RbAgZnSe2 (Cmme)

The starting structure is a calculated one from the Alexandria database (agm002360750).

Method
Structure relaxed by HSE06 in our DFT code. Relaxed separately: r2SCAN (our DFT code) and the machine-learned potential PET-MAD-S 1.6.

Computing times, on virtual CPUs of a shared AMD EPYC server
Method | k-points | One run
HSE06 (our DFT code) | 5×5×4 | 50 s on 6 CPUs
r2SCAN (our DFT code) | 5×5×4 | 64 s on 1 CPU
rSCAN (GPAW) | 5×5×4 | not given
HLE17 (VASP) | 5×5×4 | not given
HISS (our DFT code) | 3×3×3 | 44 s on 2 CPUs
PET-MAD-S 1.6 | n/a | under 1 s on 1 CPU
One run is the wall time to compute the 10-atom cell from scratch, at fixed geometry with those k-points, plus any analysis of its bands, orbitals and charges, which differs between methods. Semilocal runs correct the energies, forces and stresses of HISS (our DFT code) for a coarse k-mesh, and a single run's time leaves them out.

Properties
Property | HSE06 | r2SCAN | PET-MAD-S 1.6
Band gap (eV) | 2.49 | 1.99 | n/a
Formation energy (eV/atom) | −0.833 | −0.842 | −0.854
Volume per atom (Å³) | 28.94 | 28.01 | 28.04
Bulk modulus (GPa) | n/a | n/a | 21
Harmonic-mean electron mass (m_e) | n/a | 0.270 | n/a
Harmonic-mean hole mass (m_e) | n/a | 0.60 | n/a

In HSE06 the gap is direct. Local-orbital LDA in the program CP2K disagrees on the volume per atom, giving 25.75 Å³. LDA in the program Quantum ESPRESSO disagrees on the band gap, giving 1.32 eV.

Stability
At 0 K, HSE06 finds no imaginary vibration at the zone centre, though PBEsol in our DFT code finds a vibration that is very soft or unstable.

Structure
The crystal is orthorhombic (Cmme). Its primitive cell in extended XYZ format, in Å:
10
Lattice="3.0709 -7.0552 0 3.0709 7.0552 0 0 0 6.6785" pbc="T T T"
Zn 4.606 0 3.339
Zn 1.535 0 3.339
Se 3.071 1.473 4.671
Se 3.071 -1.473 2.008
Se 3.071 5.583 4.671
Se 3.071 -5.583 2.008
Rb 3.071 3.528 1.743
Rb 3.071 -3.528 4.936
Ag 3.071 0 0
Ag 0 0 0

Zn has 4 Se at 2.51 Å.